Relaxed structures: In5AlSb6

One point defect at a time was put into In5AlSb6: Sb vacancy (site 2 of 6); Li interstitial. The perfect cell has 36 atoms. Its lattice was held, and the atoms relaxed.

In5AlSb6 (P3m1), relaxed in r2SCAN:
{"group": "P3m1", "cell": {"a": 4.592, "c": 22.467}, "sites": [["Al", "1b", "1/3", "2/3", 0.3335], ["In", "1a", 0, 0, 0.0025], ["In", "1a", 0, 0, 0.4948], ["In", "1b", "1/3", "2/3", 0.8333], ["In", "1c", "2/3", "1/3", 0.1714], ["In", "1c", "2/3", "1/3", 0.6641], ["Sb", "1a", 0, 0, 0.3682], ["Sb", "1a", 0, 0, 0.8765], ["Sb", "1b", "1/3", "2/3", 0.2147], ["Sb", "1b", "1/3", "2/3", 0.7073], ["Sb", "1c", "2/3", "1/3", 0.0456], ["Sb", "1c", "2/3", "1/3", 0.5382]]}

In5AlSb6 (P3m1), relaxed in r2SCAN+rVV10:
{"group": "P3m1", "cell": {"a": 4.569, "c": 22.356}, "sites": [["Al", "1b", "1/3", "2/3", 0.6664], ["In", "1a", 0, 0, 0.5051], ["In", "1a", 0, 0, 0.9976], ["In", "1b", "1/3", "2/3", 0.1667], ["In", "1c", "2/3", "1/3", 0.3358], ["In", "1c", "2/3", "1/3", 0.8287], ["Sb", "1a", 0, 0, 0.1236], ["Sb", "1a", 0, 0, 0.6318], ["Sb", "1b", "1/3", "2/3", 0.2927], ["Sb", "1b", "1/3", "2/3", 0.7853], ["Sb", "1c", "2/3", "1/3", 0.4618], ["Sb", "1c", "2/3", "1/3", 0.9545]]}

A neutral Sb vacancy (site 2 of 6) in In5AlSb6 (P3m1), 36-atom cell, relaxed in r2SCAN:
{"group": "P31m", "cell": {"a": 7.953, "c": 22.467}, "sites": [["Al", "1a", 0, 0, 0.6643], ["Al", "2b", "1/3", "2/3", 0.6645], ["In", "1a", 0, 0, 0.2033], ["In", "2b", "1/3", "2/3", 0.1674], ["In", "3c", 0, 0.2924, 0.3234], ["In", "3c", 0, 0.3343, 0.8307], ["In", "3c", 0, 0.6672, 0.4988], ["In", "3c", 0, 0.6753, 0.0045], ["Sb", "1a", 0, 0, 0.7854], ["Sb", "2b", "1/3", "2/3", 0.2929], ["Sb", "2b", "1/3", "2/3", 0.785], ["Sb", "3c", 0, 0.3291, 0.4529], ["Sb", "3c", 0, 0.3389, 0.9583], ["Sb", "3c", 0, 0.6654, 0.6277], ["Sb", "3c", 0, 0.6851, 0.1319]]}

A neutral Sb vacancy (site 2 of 6) in In5AlSb6 (P3m1), 36-atom cell, relaxed in PBEsol:
{"group": "P31m", "cell": {"a": 7.918, "c": 22.365}, "sites": [["Al", "1a", 0, 0, 0.6638], ["Al", "2b", "1/3", "2/3", 0.664], ["In", "1a", 0, 0, 0.2053], ["In", "2b", "1/3", "2/3", 0.1683], ["In", "3c", 0, 0.2859, 0.3222], ["In", "3c", 0, 0.3344, 0.831], ["In", "3c", 0, 0.6684, 0.4981], ["In", "3c", 0, 0.6759, 0.0052], ["Sb", "1a", 0, 0, 0.7855], ["Sb", "2b", "1/3", "2/3", 0.2938], ["Sb", "2b", "1/3", "2/3", 0.7851], ["Sb", "3c", 0, 0.33, 0.4517], ["Sb", "3c", 0, 0.3395, 0.9587], ["Sb", "3c", 0, 0.6654, 0.6271], ["Sb", "3c", 0, 0.6865, 0.1327]]}

A neutral Sb vacancy (site 2 of 6) in In5AlSb6 (P3m1), 36-atom cell, relaxed in r2SCAN+rVV10:
{"group": "P31m", "cell": {"a": 7.915, "c": 22.356}, "sites": [["Al", "1a", 0, 0, 0.6638], ["Al", "2b", "1/3", "2/3", 0.6641], ["In", "1a", 0, 0, 0.2069], ["In", "2b", "1/3", "2/3", 0.1675], ["In", "3c", 0, 0.2887, 0.3223], ["In", "3c", 0, 0.3344, 0.831], ["In", "3c", 0, 0.6671, 0.4981], ["In", "3c", 0, 0.6761, 0.0053], ["Sb", "1a", 0, 0, 0.7854], ["Sb", "2b", "1/3", "2/3", 0.2932], ["Sb", "2b", "1/3", "2/3", 0.7849], ["Sb", "3c", 0, 0.3289, 0.4518], ["Sb", "3c", 0, 0.3396, 0.9587], ["Sb", "3c", 0, 0.6653, 0.6272], ["Sb", "3c", 0, 0.6878, 0.1327]]}

A neutral Li interstitial in In5AlSb6 (P3m1), 36-atom cell, spin-polarized, relaxed in r2SCAN:
{"group": "P31m", "cell": {"a": 7.953, "c": 22.467}, "sites": [["Al", "3c", 0, 0.6714, 0.6677], ["In", "1a", 0, 0, 0.3314], ["In", "1a", 0, 0, 0.8296], ["In", "2b", "1/3", "2/3", 0.3353], ["In", "2b", "1/3", "2/3", 0.8291], ["In", "3c", 0, 0.3335, 0.998], ["In", "3c", 0, 0.3355, 0.5042], ["In", "3c", 0, 0.6662, 0.1666], ["Li", "1a", 0, 0, 0.5843], ["Sb", "1a", 0, 0, 0.4593], ["Sb", "1a", 0, 0, 0.9554], ["Sb", "2b", "1/3", "2/3", 0.4618], ["Sb", "2b", "1/3", "2/3", 0.9549], ["Sb", "3c", 0, 0.3331, 0.124], ["Sb", "3c", 0, 0.334, 0.6326], ["Sb", "3c", 0, 0.6645, 0.2929], ["Sb", "3c", 0, 0.6672, 0.7859]]}

A neutral Li interstitial in In5AlSb6 (P3m1), 36-atom cell, spin-polarized, relaxed in PBEsol:
{"group": "P31m", "cell": {"a": 7.918, "c": 22.365}, "sites": [["Al", "3c", 0, 0.6723, 0.6675], ["In", "1a", 0, 0, 0.3307], ["In", "1a", 0, 0, 0.8297], ["In", "2b", "1/3", "2/3", 0.3354], ["In", "2b", "1/3", "2/3", 0.8292], ["In", "3c", 0, 0.3335, 0.9981], ["In", "3c", 0, 0.3346, 0.5043], ["In", "3c", 0, 0.6661, 0.1666], ["Li", "1a", 0, 0, 0.5838], ["Sb", "1a", 0, 0, 0.4585], ["Sb", "1a", 0, 0, 0.9555], ["Sb", "2b", "1/3", "2/3", 0.4619], ["Sb", "2b", "1/3", "2/3", 0.955], ["Sb", "3c", 0, 0.333, 0.1241], ["Sb", "3c", 0, 0.335, 0.6326], ["Sb", "3c", 0, 0.664, 0.2929], ["Sb", "3c", 0, 0.6672, 0.7861]]}

A neutral Li interstitial in In5AlSb6 (P3m1), 36-atom cell, spin-polarized, relaxed in r2SCAN+rVV10:
{"group": "P31m", "cell": {"a": 7.915, "c": 22.356}, "sites": [["Al", "3c", 0, 0.672, 0.6675], ["In", "1a", 0, 0, 0.3315], ["In", "1a", 0, 0, 0.8295], ["In", "2b", "1/3", "2/3", 0.3356], ["In", "2b", "1/3", "2/3", 0.829], ["In", "3c", 0, 0.3335, 0.9979], ["In", "3c", 0, 0.3354, 0.5045], ["In", "3c", 0, 0.6662, 0.1665], ["Li", "1a", 0, 0, 0.5845], ["Sb", "1a", 0, 0, 0.4591], ["Sb", "1a", 0, 0, 0.9554], ["Sb", "2b", "1/3", "2/3", 0.4619], ["Sb", "2b", "1/3", "2/3", 0.9548], ["Sb", "3c", 0, 0.3331, 0.1239], ["Sb", "3c", 0, 0.3345, 0.6328], ["Sb", "3c", 0, 0.6644, 0.2928], ["Sb", "3c", 0, 0.6673, 0.7859]]}
